Relaxed structures: TiTaAlC

In TiTaAlC, every Ti atom was replaced by Zr or Hf. Each began in the structure of TiTaAlC, and the atoms and the lattice relaxed within its symmetry.

HfTaAlC (P-3m1), relaxed in PBEsol (VASP):
{"group": "P-3m1", "cell": {"a": 3.157, "c": 14.05}, "sites": [["Al", "2d", "1/3", "2/3", 0.257], ["C", "1a", 0, 0, 0], ["C", "1b", 0, 0, 0.5], ["Hf", "2d", "1/3", "2/3", 0.9098], ["Ta", "2d", "1/3", "2/3", 0.5855]]}

HfTaAlC (P-3m1), held on the lattice of TiTaAlC, relaxed in PBEsol (VASP):
{"group": "P-3m1", "cell": {"a": 3.054, "c": 13.763}, "sites": [["Al", "2d", "1/3", "2/3", 0.2559], ["C", "1a", 0, 0, 0], ["C", "1b", 0, 0, 0.5], ["Hf", "2d", "1/3", "2/3", 0.9075], ["Ta", "2d", "1/3", "2/3", 0.5886]]}

HfTaAlC (P-3m1), held on the lattice of TiTaAlC, relaxed in r2SCAN (VASP):
{"group": "P-3m1", "cell": {"a": 3.067, "c": 13.84}, "sites": [["Al", "2d", "1/3", "2/3", 0.2559], ["C", "1a", 0, 0, 0], ["C", "1b", 0, 0, 0.5], ["Hf", "2d", "1/3", "2/3", 0.9075], ["Ta", "2d", "1/3", "2/3", 0.5892]]}
